Relaxed structures: Co2Pt2Ni3

A uniaxial stress strained Co2Pt2Ni3 along [1-100]. Positive strain is tensile. Indices refer to the conventional cell of the ordered crystal (R-3m). The atoms and the rest of the lattice relaxed, so that the only stress is the imposed one.

Co2Pt2Ni3 (R-3m), spin-polarized, relaxed in PBEsol:
{"group": "R-3m", "cell": {"a": 2.602, "c": 43.261}, "sites": [["Co", "6c", 0, 0, 0.2886], ["Ni", "3a", 0, 0, 0], ["Ni", "6c", 0, 0, 0.1447], ["Pt", "6c", 0, 0, 0.4279]]}

Co2Pt2Ni3 (R-3m), -1.2% uniaxial strain along [1-100], spin-polarized, relaxed in PBEsol:
{"group": "C2/m", "cell": {"a": 4.452, "b": 2.614, "c": 14.539, "beta": 96.22}, "sites": [["Co", "4i", 0.2108, 0.5, 0.1343], ["Ni", "2a", 0, 0, 0], ["Ni", "4i", 0.1452, 0, 0.434], ["Pt", "4i", 0.0723, 0.5, 0.7165]]}

Co2Pt2Ni3 (R-3m), -1.2% uniaxial strain along [1-100], spin-polarized, relaxed in r2SCAN:
{"group": "C2/m", "cell": {"a": 4.478, "b": 2.63, "c": 14.678, "beta": 96.29}, "sites": [["Co", "4i", 0.2095, 0.5, 0.1345], ["Ni", "2a", 0, 0, 0], ["Ni", "4i", 0.1449, 0, 0.4349], ["Pt", "4i", 0.0732, 0.5, 0.7158]]}

Co2Pt2Ni3 (R-3m), -2.4% uniaxial strain along [1-100], spin-polarized, relaxed in PBEsol:
{"group": "C2/m", "cell": {"a": 4.398, "b": 2.629, "c": 14.572, "beta": 96.54}, "sites": [["Co", "4i", 0.21, 0.5, 0.1342], ["Ni", "2a", 0, 0, 0], ["Ni", "4i", 0.146, 0, 0.434], ["Pt", "4i", 0.0723, 0.5, 0.7165]]}

Co2Pt2Ni3 (R-3m), -2.4% uniaxial strain along [1-100], spin-polarized, relaxed in r2SCAN:
{"group": "C2/m", "cell": {"a": 4.424, "b": 2.646, "c": 14.713, "beta": 96.76}, "sites": [["Co", "4i", 0.2067, 0.5, 0.1344], ["Ni", "2a", 0, 0, 0], ["Ni", "4i", 0.1448, 0, 0.435], ["Pt", "4i", 0.075, 0.5, 0.7157]]}

Co2Pt2Ni3 (R-3m), -3.6% uniaxial strain along [1-100], spin-polarized, relaxed in PBEsol:
{"group": "C2/m", "cell": {"a": 4.344, "b": 2.648, "c": 14.598, "beta": 96.93}, "sites": [["Co", "4i", 0.2089, 0.5, 0.1342], ["Ni", "2a", 0, 0, 0], ["Ni", "4i", 0.1469, 0, 0.434], ["Pt", "4i", 0.0723, 0.5, 0.7165]]}

Co2Pt2Ni3 (R-3m), -3.6% uniaxial strain along [1-100], spin-polarized, relaxed in r2SCAN:
{"group": "C2/m", "cell": {"a": 4.37, "b": 2.681, "c": 14.736, "beta": 98.02}, "sites": [["Co", "4i", 0.1967, 0.5, 0.1342], ["Ni", "2a", 0, 0, 0], ["Ni", "4i", 0.1422, 0, 0.4351], ["Pt", "4i", 0.0842, 0.5, 0.7155]]}

Co2Pt2Ni3 (R-3m), -3.6% uniaxial strain along [1-100], other dimensions held, spin-polarized, relaxed in PBEsol:
{"group": "C2/m", "cell": {"a": 4.344, "b": 2.602, "c": 14.493, "beta": 95.73}, "sites": [["Co", "4i", 0.21, 0.5, 0.134], ["Ni", "2a", 0, 0, 0], ["Ni", "4i", 0.1458, 0, 0.434], ["Pt", "4i", 0.0736, 0.5, 0.7165]]}

Co2Pt2Ni3 (R-3m), -3.6% uniaxial strain along [1-100], other dimensions held, spin-polarized, relaxed in r2SCAN:
{"group": "C2/m", "cell": {"a": 4.369, "b": 2.617, "c": 14.629, "beta": 95.71}, "sites": [["Co", "4i", 0.2104, 0.5, 0.1342], ["Ni", "2a", 0, 0, 0], ["Ni", "4i", 0.1463, 0, 0.4349], ["Pt", "4i", 0.073, 0.5, 0.7158]]}
